Relaxed structures: RhPd

The outermost plane of Pd on both faces of a (0001) film of RhPd was replaced by Li, Ni or Au. The film has 4 atoms in its cell. They relaxed, at the in-plane lattice that an earlier step gave it.

A (0001) film of RhPd, about 9 Å thick ({0001} on the underlying hexagonal axes), relaxed in PBEsol (GPAW):
4
Lattice="2.7022 0 0 -1.3511 2.3402 0 0 0 19.5795" pbc="T T F"
Pd 1.351 0.78 6.481
Rh 0 1.56 8.734
Rh 1.351 0.78 10.845
Pd 0 1.56 13.099

A (0001) film of RhPd, about 9 Å thick ({0001} on the underlying hexagonal axes), relaxed in rVV10 (our DFT code):
4
Lattice="2.7022 0 0 -1.3511 2.3402 0 0 0 19.5795" pbc="T T F"
Pd 1.351 0.78 6.348
Rh 0 1.56 8.698
Rh 1.351 0.78 10.881
Pd 0 1.56 13.231

A (0001) film of RhPd, about 9 Å thick ({0001} on the underlying hexagonal axes), relaxed in r2SCAN (our DFT code):
4
Lattice="2.7022 0 0 -1.3511 2.3402 0 0 0 19.5795" pbc="T T F"
Pd 1.351 0.78 6.454
Rh 0 1.56 8.734
Rh 1.351 0.78 10.845
Pd 0 1.56 13.126

A (0001) film of RhPd, about 9 Å thick ({0001} on the underlying hexagonal axes), relaxed in LDA (SIESTA):
4
Lattice="2.7022 0 0 -1.3511 2.3402 0 0 0 19.5795" pbc="T T F"
Pd 1.351 0.78 6.542
Rh 0 1.56 8.751
Rh 1.351 0.78 10.829
Pd 0 1.56 13.038

A (0001) film of RhPd, about 9 Å thick ({0001} on the underlying hexagonal axes), with Li for the outermost Pd, relaxed in PBEsol (GPAW):
4
Lattice="2.7022 0 0 -1.3511 2.3402 0 0 0 19.588" pbc="T T F"
Li 1.351 0.78 6.685
Rh 0 1.56 8.722
Rh 1.351 0.78 10.866
Li 0 1.56 12.903

A (0001) film of RhPd, about 9 Å thick ({0001} on the underlying hexagonal axes), with Li for the outermost Pd, relaxed in rVV10 (our DFT code):
4
Lattice="2.7022 0 0 -1.3511 2.3402 0 0 0 19.588" pbc="T T F"
Li 1.351 0.78 6.633
Rh 0 1.56 8.669
Rh 1.351 0.78 10.919
Li 0 1.56 12.955

A (0001) film of RhPd, about 9 Å thick ({0001} on the underlying hexagonal axes), with Li for the outermost Pd, relaxed in r2SCAN (our DFT code):
4
Lattice="2.7022 0 0 -1.3511 2.3402 0 0 0 19.588" pbc="T T F"
Li 1.351 0.78 6.716
Rh 0 1.56 8.715
Rh 1.351 0.78 10.873
Li 0 1.56 12.872

A (0001) film of RhPd, about 9 Å thick ({0001} on the underlying hexagonal axes), with Li for the outermost Pd, relaxed in LDA (SIESTA):
4
Lattice="2.7022 0 0 -1.3511 2.3402 0 0 0 19.588" pbc="T T F"
Li 1.351 0.78 6.761
Rh 0 1.56 8.737
Rh 1.351 0.78 10.851
Li 0 1.56 12.827

A (0001) film of RhPd, about 9 Å thick ({0001} on the underlying hexagonal axes), with Ni for the outermost Pd, spin-polarized, relaxed in PBEsol (GPAW):
4
Lattice="2.7022 0 0 -1.3511 2.3402 0 0 0 19.588" pbc="T T F"
Ni 1.351 0.78 6.749
Rh 0 1.56 8.72
Rh 1.351 0.78 10.868
Ni 0 1.56 12.839

A (0001) film of RhPd, about 9 Å thick ({0001} on the underlying hexagonal axes), with Ni for the outermost Pd, spin-polarized, relaxed in rVV10 (our DFT code) (doubtful):
4
Lattice="2.7022 0 0 -1.3511 2.3402 0 0 0 19.588" pbc="T T F"
Ni 1.351 0.78 6.609
Rh 0 1.56 8.672
Rh 1.351 0.78 10.916
Ni 0 1.56 12.979

A (0001) film of RhPd, about 9 Å thick ({0001} on the underlying hexagonal axes), with Ni for the outermost Pd, spin-polarized, relaxed in r2SCAN (our DFT code) (doubtful):
4
Lattice="2.7022 0 0 -1.3511 2.3402 0 0 0 19.588" pbc="T T F"
Ni 1.351 0.78 6.697
Rh 0 1.56 8.687
Rh 1.351 0.78 10.901
Ni 0 1.56 12.891

A (0001) film of RhPd, about 9 Å thick ({0001} on the underlying hexagonal axes), with Ni for the outermost Pd, spin-polarized, relaxed in LDA (SIESTA):
4
Lattice="2.7022 0 0 -1.3511 2.3402 0 0 0 19.588" pbc="T T F"
Ni 1.351 0.78 6.824
Rh 0 1.56 8.737
Rh 1.351 0.78 10.851
Ni 0 1.56 12.764

A (0001) film of RhPd, about 9 Å thick ({0001} on the underlying hexagonal axes), with Au for the outermost Pd, relaxed in PBEsol (GPAW) (doubtful):
4
Lattice="2.7022 0 0 -1.3511 2.3402 0 0 0 19.588" pbc="T T F"
Au 1.351 0.78 6.303
Rh 0 1.56 8.74
Rh 1.351 0.78 10.848
Au 0 1.56 13.285

A (0001) film of RhPd, about 9 Å thick ({0001} on the underlying hexagonal axes), with Au for the outermost Pd, relaxed in rVV10 (our DFT code):
4
Lattice="2.7022 0 0 -1.3511 2.3402 0 0 0 19.588" pbc="T T F"
Au 1.351 0.78 6.145
Rh 0 1.56 8.698
Rh 1.351 0.78 10.89
Au 0 1.56 13.443

A (0001) film of RhPd, about 9 Å thick ({0001} on the underlying hexagonal axes), with Au for the outermost Pd, relaxed in r2SCAN (our DFT code):
4
Lattice="2.7022 0 0 -1.3511 2.3402 0 0 0 19.588" pbc="T T F"
Au 1.351 0.78 6.274
Rh 0 1.56 8.738
Rh 1.351 0.78 10.85
Au 0 1.56 13.314

A (0001) film of RhPd, about 9 Å thick ({0001} on the underlying hexagonal axes), with Au for the outermost Pd, relaxed in LDA (SIESTA):
4
Lattice="2.7022 0 0 -1.3511 2.3402 0 0 0 19.588" pbc="T T F"
Au 1.351 0.78 6.38
Rh 0 1.56 8.759
Rh 1.351 0.78 10.829
Au 0 1.56 13.208
